Relaxed structures: Zr2AlC

One point defect at a time was put into Zr2AlC: Zr vacancy; Al interstitial. The perfect cell has 32 atoms. Its lattice was held, and the atoms relaxed.

A neutral Zr vacancy in Zr2AlC (P63/mmc), 32-atom cell, relaxed in LDA (Quantum ESPRESSO):
{"group": "P3m1", "cell": {"a": 6.54, "c": 14.392}, "sites": [["Al", "1a", 0, 0, 0.7518], ["Al", "1c", "2/3", "1/3", 0.2519], ["Al", "3d", 0.027, 0.5135, 0.7503], ["Al", "3d", 0.1809, 0.3618, 0.2522], ["C", "1b", "1/3", "2/3", 0.003], ["C", "1b", "1/3", "2/3", 0.501], ["C", "3d", 0.3333, 0.1667, 0.5011], ["C", "3d", 0.3513, 0.1757, 0.9938], ["Zr", "1a", 0, 0, 0.4118], ["Zr", "1c", "2/3", "1/3", 0.5898], ["Zr", "1c", "2/3", "1/3", 0.9045], ["Zr", "3d", 0.1637, 0.3273, 0.9171], ["Zr", "3d", 0.1666, 0.3332, 0.587], ["Zr", "3d", 0.5004, 0.0007, 0.4141], ["Zr", "3d", 0.5047, 0.0093, 0.0844]]}

A neutral Al interstitial in Zr2AlC (P63/mmc), 32-atom cell, relaxed in LDA (Quantum ESPRESSO):
{"group": "P-6", "cell": {"a": 6.54, "c": 14.392}, "sites": [["Al", "1b", 0, 0, 0.5], ["Al", "1d", "1/3", "2/3", 0.5], ["Al", "1e", "2/3", "1/3", 0], ["Al", "3j", 0.1598, 0.8347, 0], ["Al", "3k", 0.4342, 0.3401, 0.5], ["C", "2h", "1/3", "2/3", 0.2489], ["C", "6l", 0.3323, 0.1688, 0.2478], ["Zr", "2g", 0, 0, 0.1633], ["Zr", "2i", "2/3", "1/3", 0.3306], ["Zr", "6l", 0.0018, 0.4999, 0.1619], ["Zr", "6l", 0.1616, 0.3333, 0.3383]]}
